Relaxed structures: HfZrCN

In HfZrCN, every Zr atom was replaced by Ti or Ta. Each began in the structure of HfZrCN, and the atoms and the lattice relaxed within its symmetry.

HfZrCN (P4/mmm), relaxed in PBEsol (VASP):
{"group": "P4/mmm", "cell": {"a": 3.241, "c": 4.578}, "sites": [["C", "1b", 0, 0, 0.5], ["Hf", "1a", 0, 0, 0], ["N", "1c", 0.5, 0.5, 0], ["Zr", "1d", 0.5, 0.5, 0.5]]}

HfZrCN (P4/mmm), relaxed in PW91 (Quantum ESPRESSO):
{"group": "P4/mmm", "cell": {"a": 3.272, "c": 4.62}, "sites": [["C", "1b", 0, 0, 0.5], ["Hf", "1a", 0, 0, 0], ["N", "1c", 0.5, 0.5, 0], ["Zr", "1d", 0.5, 0.5, 0.5]]}

HfZrCN (P4/mmm), relaxed in MS2 (VASP):
{"group": "P4/mmm", "cell": {"a": 3.252, "c": 4.588}, "sites": [["C", "1b", 0, 0, 0.5], ["Hf", "1a", 0, 0, 0], ["N", "1c", 0.5, 0.5, 0], ["Zr", "1d", 0.5, 0.5, 0.5]]}

HfTiCN (P4/mmm), relaxed in PBEsol (VASP):
{"group": "P4/mmm", "cell": {"a": 3.109, "c": 4.447}, "sites": [["C", "1b", 0, 0, 0.5], ["Hf", "1a", 0, 0, 0], ["N", "1c", 0.5, 0.5, 0], ["Ti", "1d", 0.5, 0.5, 0.5]]}

HfTiCN (P4/mmm), relaxed in PW91 (Quantum ESPRESSO):
{"group": "P4/mmm", "cell": {"a": 3.14, "c": 4.497}, "sites": [["C", "1b", 0, 0, 0.5], ["Hf", "1a", 0, 0, 0], ["N", "1c", 0.5, 0.5, 0], ["Ti", "1d", 0.5, 0.5, 0.5]]}

HfTiCN (P4/mmm), relaxed in MS2 (VASP):
{"group": "P4/mmm", "cell": {"a": 3.119, "c": 4.464}, "sites": [["C", "1b", 0, 0, 0.5], ["Hf", "1a", 0, 0, 0], ["N", "1c", 0.5, 0.5, 0], ["Ti", "1d", 0.5, 0.5, 0.5]]}

HfTaCN (P4/mmm), relaxed in PBEsol (VASP):
{"group": "P4/mmm", "cell": {"a": 3.153, "c": 4.492}, "sites": [["C", "1b", 0, 0, 0.5], ["Hf", "1a", 0, 0, 0], ["N", "1c", 0.5, 0.5, 0], ["Ta", "1d", 0.5, 0.5, 0.5]]}

HfTaCN (P4/mmm), relaxed in PW91 (Quantum ESPRESSO):
{"group": "P4/mmm", "cell": {"a": 3.182, "c": 4.539}, "sites": [["C", "1b", 0, 0, 0.5], ["Hf", "1a", 0, 0, 0], ["N", "1c", 0.5, 0.5, 0], ["Ta", "1d", 0.5, 0.5, 0.5]]}

HfTaCN (P4/mmm), relaxed in MS2 (VASP):
{"group": "P4/mmm", "cell": {"a": 3.155, "c": 4.501}, "sites": [["C", "1b", 0, 0, 0.5], ["Hf", "1a", 0, 0, 0], ["N", "1c", 0.5, 0.5, 0], ["Ta", "1d", 0.5, 0.5, 0.5]]}

HfTiCN (P4/mmm), held on the lattice of HfZrCN, relaxed in PBEsol (VASP):
{"group": "P4/mmm", "cell": {"a": 3.241, "c": 4.578}, "sites": [["C", "1b", 0, 0, 0.5], ["Hf", "1a", 0, 0, 0], ["N", "1c", 0.5, 0.5, 0], ["Ti", "1d", 0.5, 0.5, 0.5]]}

HfTiCN (P4/mmm), held on the lattice of HfZrCN, relaxed in PW91 (Quantum ESPRESSO):
{"group": "P4/mmm", "cell": {"a": 3.272, "c": 4.62}, "sites": [["C", "1b", 0, 0, 0.5], ["Hf", "1a", 0, 0, 0], ["N", "1c", 0.5, 0.5, 0], ["Ti", "1d", 0.5, 0.5, 0.5]]}

HfTiCN (P4/mmm), held on the lattice of HfZrCN, relaxed in MS2 (VASP):
{"group": "P4/mmm", "cell": {"a": 3.252, "c": 4.588}, "sites": [["C", "1b", 0, 0, 0.5], ["Hf", "1a", 0, 0, 0], ["N", "1c", 0.5, 0.5, 0], ["Ti", "1d", 0.5, 0.5, 0.5]]}
